Pb5SiC4 (Cm)

This crystal was built from Ge5SiC4 (Cm; itself made from Ge by substitution) by replacing Ge by Pb.

How was it computed?
GPAW relaxed the cell in PBEsol, with GPAW's PBE PAW data sets, plane waves to 550 eV, Gaussian smearing of 0.1 eV. A copy was also relaxed with the machine-learned potential PET-MAD-S 1.6.

Computing times, on virtual CPUs of a shared Intel Xeon server
Method | k-points | One run
PBEsol (GPAW) | 9×9×9 | 25 min on 8 CPUs
PET-MAD-S 1.6 | n/a | under 1 s on 1 CPU
One run is the wall time to compute the 10-atom cell from scratch, at fixed geometry with those k-points, plus any analysis of its bands, orbitals and charges, which differs between methods.

An atom moved by 0.9 Å as the cell relaxed, so its bonds may not be those that it was built with. The cell's proportions changed by 32% as it relaxed. A machine-learned potential finds that this structure, once disturbed, distorts and gains at least 42 meV per atom. The formation energy's elemental references include diamond-cubic C. The density of states is a broadened average over interpolated bands, and can be 20% or more from the value at the Fermi level itself.

Where are the atoms?
data_Pb5SiC4
_symmetry_space_group_name_H-M 'Cm'
_symmetry_Int_Tables_number 8
_cell_length_a 12.467
_cell_length_b 3.434
_cell_length_c 10.362
_cell_angle_alpha 90
_cell_angle_beta 95.62
_cell_angle_gamma 90
loop_
_atom_site_label
_atom_site_fract_x
_atom_site_fract_y
_atom_site_fract_z
C1 0.2275 0 0.9907
C2 0.3722 0 0.6703
C3 0.2783 0 0.8853
C4 0.3245 0 0.7778
Si1 0.98 0 0.2118
Pb1 0.0364 0 0.962
Pb2 0.7566 0 0.1559
Pb3 0.5969 0 0.3913
Pb4 0.8616 0 0.5063
Pb5 0.566 0 0.6987

What does the calculation predict?
Property | PBEsol | PET-MAD-S 1.6
Formation energy (eV/atom) | 0.738 | 0.680
Volume per atom (Å³) | 22.07 | 24.20
Density of states at E_F (states/eV per atom) | 0.38 | n/a

It has no band gap in PBEsol, and the states at the Fermi level are mainly Pb p and C p. r2SCAN in the program VASP has no result, as its relaxation didn't settle in 14 steps.

What is known of its stability?
At 0 K, PET-MAD-S 1.6 finds almost no stiffness against one strain. In PBEsol it is unstable against its elements.